Relaxed structures: Sn2PbSiGe4

In Sn2PbSiGe4, every Pb atom was replaced by V or Zr. Each began in the structure of Sn2PbSiGe4, and the atoms and the lattice relaxed within its symmetry.

Sn2PbSiGe4 (Pm), relaxed in LDA (our DFT code):
{"group": "Pm", "cell": {"a": 6.937, "b": 4.205, "c": 7.273, "beta": 90.05}, "sites": [["Ge", "1a", 0.5867, 0, 0.3283], ["Ge", "1a", 0.9414, 0, 0.3346], ["Ge", "1b", 0.0573, 0.5, 0.1806], ["Ge", "1b", 0.5612, 0.5, 0.8401], ["Pb", "1a", 0.4288, 0, 0.6608], ["Si", "1a", 0.0479, 0, 0.6507], ["Sn", "1b", 0.4388, 0.5, 0.1741], ["Sn", "1b", 0.9379, 0.5, 0.8308]]}

Sn2PbSiGe4 (Pm), relaxed in r2SCAN+rVV10 (our DFT code):
{"group": "Pm", "cell": {"a": 6.994, "b": 4.234, "c": 7.333, "beta": 90.04}, "sites": [["Ge", "1a", 0.5866, 0, 0.3287], ["Ge", "1a", 0.9411, 0, 0.3351], ["Ge", "1b", 0.0577, 0.5, 0.1804], ["Ge", "1b", 0.5611, 0.5, 0.8401], ["Pb", "1a", 0.4287, 0, 0.661], ["Si", "1a", 0.048, 0, 0.6505], ["Sn", "1b", 0.4394, 0.5, 0.1738], ["Sn", "1b", 0.9374, 0.5, 0.8306]]}

Sn2ZrSiGe4 (Pm), relaxed in PBEsol (GPAW):
{"group": "Pm", "cell": {"a": 7.058, "b": 4.141, "c": 7.304, "beta": 91.85}, "sites": [["Ge", "1a", 0.6032, 0, 0.3579], ["Ge", "1a", 0.9458, 0, 0.3141], ["Ge", "1b", 0.0559, 0.5, 0.1571], ["Ge", "1b", 0.5507, 0.5, 0.8615], ["Si", "1a", 0.0545, 0, 0.6339], ["Sn", "1b", 0.4329, 0.5, 0.1993], ["Sn", "1b", 0.9253, 0.5, 0.8073], ["Zr", "1a", 0.4316, 0, 0.6688]]}

Sn2ZrSiGe4 (Pm), relaxed in LDA (our DFT code):
{"group": "Pm", "cell": {"a": 6.993, "b": 4.099, "c": 7.244, "beta": 92.0}, "sites": [["Ge", "1a", 0.6051, 0, 0.3588], ["Ge", "1a", 0.9459, 0, 0.3127], ["Ge", "1b", 0.0551, 0.5, 0.1562], ["Ge", "1b", 0.5495, 0.5, 0.8639], ["Si", "1a", 0.0549, 0, 0.6322], ["Sn", "1b", 0.4323, 0.5, 0.2012], ["Sn", "1b", 0.9238, 0.5, 0.8061], ["Zr", "1a", 0.4332, 0, 0.6689]]}

Sn2ZrSiGe4 (Pm), relaxed in r2SCAN+rVV10 (our DFT code):
{"group": "Pm", "cell": {"a": 7.056, "b": 4.173, "c": 7.3, "beta": 91.01}, "sites": [["Ge", "1a", 0.5962, 0, 0.3488], ["Ge", "1a", 0.942, 0, 0.3205], ["Ge", "1b", 0.0571, 0.5, 0.1662], ["Ge", "1b", 0.5566, 0.5, 0.8522], ["Si", "1a", 0.0514, 0, 0.6381], ["Sn", "1b", 0.436, 0.5, 0.1894], ["Sn", "1b", 0.9312, 0.5, 0.8163], ["Zr", "1a", 0.4295, 0, 0.6685]]}

Sn2VSiGe4 (Pm), held on the lattice of Sn2PbSiGe4, spin-polarized, relaxed in r2SCAN (our DFT code):
{"group": "Pm", "cell": {"a": 7.021, "b": 4.253, "c": 7.367, "beta": 90.03}, "sites": [["Ge", "1a", 0.5807, 0, 0.3605], ["Ge", "1a", 0.938, 0, 0.3369], ["Ge", "1b", 0.0532, 0.5, 0.1746], ["Ge", "1b", 0.5469, 0.5, 0.8171], ["Si", "1a", 0.0748, 0, 0.6449], ["Sn", "1b", 0.44, 0.5, 0.1729], ["Sn", "1b", 0.9354, 0.5, 0.8214], ["V", "1a", 0.431, 0, 0.6717]]}

Sn2VSiGe4 (Pm), held on the lattice of Sn2PbSiGe4, spin-polarized, relaxed in PBEsol (GPAW):
{"group": "Pm", "cell": {"a": 6.995, "b": 4.242, "c": 7.339, "beta": 90.04}, "sites": [["Ge", "1a", 0.5768, 0, 0.3668], ["Ge", "1a", 0.9375, 0, 0.3345], ["Ge", "1b", 0.0516, 0.5, 0.1731], ["Ge", "1b", 0.5456, 0.5, 0.8146], ["Si", "1a", 0.079, 0, 0.643], ["Sn", "1b", 0.4394, 0.5, 0.1759], ["Sn", "1b", 0.9394, 0.5, 0.8179], ["V", "1a", 0.4308, 0, 0.6742]]}

Sn2VSiGe4 (Pm), held on the lattice of Sn2PbSiGe4, spin-polarized, relaxed in LDA (our DFT code):
{"group": "Pm", "cell": {"a": 6.936, "b": 4.205, "c": 7.273, "beta": 90.05}, "sites": [["Ge", "1a", 0.577, 0, 0.3678], ["Ge", "1a", 0.9377, 0, 0.3348], ["Ge", "1b", 0.0504, 0.5, 0.1739], ["Ge", "1b", 0.5437, 0.5, 0.8129], ["Si", "1a", 0.081, 0, 0.6426], ["Sn", "1b", 0.4389, 0.5, 0.1768], ["Sn", "1b", 0.9394, 0.5, 0.8178], ["V", "1a", 0.4318, 0, 0.6734]]}

Sn2VSiGe4 (Pm), held on the lattice of Sn2PbSiGe4, spin-polarized, relaxed in r2SCAN+rVV10 (our DFT code):
{"group": "Pm", "cell": {"a": 6.994, "b": 4.234, "c": 7.333, "beta": 90.04}, "sites": [["Ge", "1a", 0.5806, 0, 0.3613], ["Ge", "1a", 0.9376, 0, 0.3358], ["Ge", "1b", 0.0529, 0.5, 0.1741], ["Ge", "1b", 0.5473, 0.5, 0.8178], ["Si", "1a", 0.0752, 0, 0.644], ["Sn", "1b", 0.4397, 0.5, 0.1735], ["Sn", "1b", 0.9355, 0.5, 0.8209], ["V", "1a", 0.4312, 0, 0.6726]]}
